Relaxed structures: Bi5S7

One point defect at a time was put into Bi5S7: S vacancy (site 4 of 4); Bi vacancy (site 1 of 3). The perfect cell has 36 atoms. Its lattice was held, and the atoms relaxed.

Bi5S7 (C2/m), relaxed in r2SCAN+rVV10:
{"group": "C2/m", "cell": {"a": 13.111, "b": 4.131, "c": 11.851, "beta": 105.74}, "sites": [["Bi", "2a", 0, 0, 0], ["Bi", "4i", 0.1195, 0, 0.4345], ["Bi", "4i", 0.1886, 0.5, 0.8234], ["S", "2d", 0, 0.5, 0.5], ["S", "4i", 0.047, 0, 0.7844], ["S", "4i", 0.157, 0.5, 0.0431], ["S", "4i", 0.2308, 0.5, 0.3548]]}

A neutral S vacancy (site 4 of 4) in Bi5S7 (C2/m), 36-atom cell, relaxed in r2SCAN:
35
Lattice="6.6221 6.2188 -0.0215 -6.6221 6.2188 0.0215 -3.2112 0 11.58" pbc="T T T"
Bi 0.058 4.244 0.137
Bi 6.49 6.219 0.109
Bi 0.058 8.194 0.137
Bi -2.504 6.219 0.377
S 1.977 2.161 0.483
S 1.901 6.219 0.458
S 1.977 10.277 0.483
Bi 3.725 4.044 2.001
Bi 3.725 8.394 2.001
S -1.239 4.082 2.617
S 5.333 6.219 2.552
S -1.239 8.355 2.617
S -4.754 4.116 4.19
S 1.863 6.219 4.159
S -4.754 8.322 4.19
Bi 0.201 4.039 4.989
Bi 0.201 8.398 4.989
Bi -6.386 6.219 5.084
S -1.607 2.042 5.881
S -1.607 10.396 5.881
S -1.398 6.219 6.349
Bi 3.138 6.219 6.505
Bi -3.439 4.076 6.648
Bi -3.439 8.362 6.648
S 1.528 4.117 7.485
S -5.137 6.219 7.487
S 1.528 8.32 7.485
Bi -0.618 6.219 8.95
S -2.203 4.137 9.144
S -2.203 8.301 9.144
S -8.618 6.219 9.151
Bi -6.814 4.329 9.664
Bi -6.814 8.109 9.664
S -5.07 2.015 11.155
S -5.07 10.423 11.155

A neutral S vacancy (site 4 of 4) in Bi5S7 (C2/m), 36-atom cell, relaxed in PBEsol:
35
Lattice="6.5292 6.1367 0.0074 -6.5292 6.1367 -0.0074 -3.1166 0 11.3146" pbc="T T T"
Bi 0.07 4.155 0.107
Bi 0.07 8.119 0.107
S 1.975 6.137 0.449
S 1.939 2.064 0.549
Bi -2.475 6.137 0.533
S 1.939 10.21 0.549
Bi -2.84 2.152 2.168
Bi -2.84 10.121 2.168
S 5.373 6.137 2.449
S -1.234 4.157 2.574
S -1.234 8.116 2.574
S -4.699 4.082 4.042
S 1.788 6.137 4.041
S -4.699 8.192 4.042
Bi 0.183 4.035 4.919
Bi -6.326 6.137 4.884
Bi 0.183 8.239 4.919
S -1.844 1.998 5.31
S -1.844 10.275 5.31
S -1.357 6.137 6.225
Bi 3.098 6.137 6.442
Bi -3.384 4.066 6.486
Bi -3.384 8.208 6.486
S 1.48 4.021 7.426
S -5.086 6.137 7.374
S 1.48 8.253 7.426
S -8.308 6.137 8.786
S -2.012 4.008 8.909
S -2.012 8.266 8.909
Bi -0.439 6.137 8.959
Bi -6.492 4.227 9.464
Bi -6.492 8.046 9.464
S -4.996 2.052 10.926
S -4.996 10.221 10.926
Bi 3.385 6.137 11.281

A neutral S vacancy (site 4 of 4) in Bi5S7 (C2/m), 36-atom cell, relaxed in r2SCAN+rVV10:
35
Lattice="6.5556 6.1959 -0.021 -6.5556 6.1959 0.021 -3.1786 0 11.4172" pbc="T T T"
Bi 0.019 4.212 0.136
Bi 6.429 6.196 0.1
Bi 0.019 8.179 0.136
Bi -2.509 6.196 0.394
S 1.899 6.196 0.439
S 1.94 2.137 0.478
S 1.94 10.255 0.478
Bi 3.62 4.02 2.008
Bi 3.62 8.372 2.008
S 5.253 6.196 2.529
S -1.283 4.102 2.603
S -1.283 8.29 2.603
S 1.854 6.196 4.05
S -4.685 4.09 4.072
S -4.685 8.302 4.072
Bi 0.211 4.041 4.914
Bi 0.211 8.35 4.914
Bi -6.312 6.196 4.972
S -1.56 2.022 5.819
S -1.56 10.369 5.819
S -1.357 6.196 6.259
Bi 3.122 6.196 6.435
Bi -3.378 4.078 6.542
Bi -3.378 8.314 6.542
S 1.527 4.09 7.416
S -5.072 6.196 7.408
S 1.527 8.302 7.416
Bi -0.548 6.196 8.917
S -2.15 4.111 9.015
S -8.534 6.196 9.002
S -2.15 8.281 9.015
Bi -6.716 4.3 9.482
Bi -6.716 8.091 9.482
S -5.048 2.021 10.983
S -5.048 10.37 10.983

A neutral Bi vacancy (site 1 of 3) in Bi5S7 (C2/m), 36-atom cell, relaxed in r2SCAN:
{"group": "C2/m", "cell": {"a": 13.244, "b": 12.438, "c": 12.017, "beta": 105.69}, "sites": [["Bi", "4g", 0, 0.3215, 0], ["Bi", "4i", 0.1013, 0, 0.4131], ["Bi", "4i", 0.1844, 0.5, 0.8303], ["Bi", "8j", 0.1291, 0.3384, 0.4404], ["Bi", "8j", 0.1769, 0.1624, 0.8386], ["S", "2d", 0, 0.5, 0.5], ["S", "4h", 0, 0.1568, 0.5], ["S", "4i", 0.0357, 0, 0.8073], ["S", "4i", 0.1664, 0.5, 0.0445], ["S", "4i", 0.234, 0.5, 0.3683], ["S", "8j", 0.0431, 0.3381, 0.7856], ["S", "8j", 0.1552, 0.1755, 0.05], ["S", "8j", 0.2313, 0.1736, 0.3544]]}

A neutral Bi vacancy (site 1 of 3) in Bi5S7 (C2/m), 36-atom cell, relaxed in PBEsol:
{"group": "C2/m", "cell": {"a": 13.059, "b": 12.273, "c": 11.736, "beta": 105.34}, "sites": [["Bi", "4g", 0, 0.3236, 0], ["Bi", "4i", 0.1024, 0, 0.4109], ["Bi", "4i", 0.194, 0.5, 0.8287], ["Bi", "8j", 0.1265, 0.3374, 0.4357], ["Bi", "8j", 0.1801, 0.1629, 0.8323], ["S", "2d", 0, 0.5, 0.5], ["S", "4h", 0, 0.1637, 0.5], ["S", "4i", 0.0348, 0, 0.8097], ["S", "4i", 0.1627, 0.5, 0.0455], ["S", "4i", 0.2369, 0.5, 0.3613], ["S", "8j", 0.0443, 0.3381, 0.7824], ["S", "8j", 0.158, 0.1735, 0.0511], ["S", "8j", 0.2313, 0.1694, 0.3501]]}

A neutral Bi vacancy (site 1 of 3) in Bi5S7 (C2/m), 36-atom cell, relaxed in r2SCAN+rVV10:
{"group": "C2/m", "cell": {"a": 13.111, "b": 12.392, "c": 11.851, "beta": 105.74}, "sites": [["Bi", "4g", 0, 0.3225, 0], ["Bi", "4i", 0.1024, 0, 0.4123], ["Bi", "4i", 0.1895, 0.5, 0.8292], ["Bi", "8j", 0.1276, 0.3378, 0.4378], ["Bi", "8j", 0.1774, 0.1623, 0.8346], ["S", "2d", 0, 0.5, 0.5], ["S", "4h", 0, 0.16, 0.5], ["S", "4i", 0.0336, 0, 0.8093], ["S", "4i", 0.1649, 0.5, 0.0449], ["S", "4i", 0.234, 0.5, 0.363], ["S", "8j", 0.0434, 0.3382, 0.7838], ["S", "8j", 0.1564, 0.1743, 0.0503], ["S", "8j", 0.2304, 0.1716, 0.3517]]}
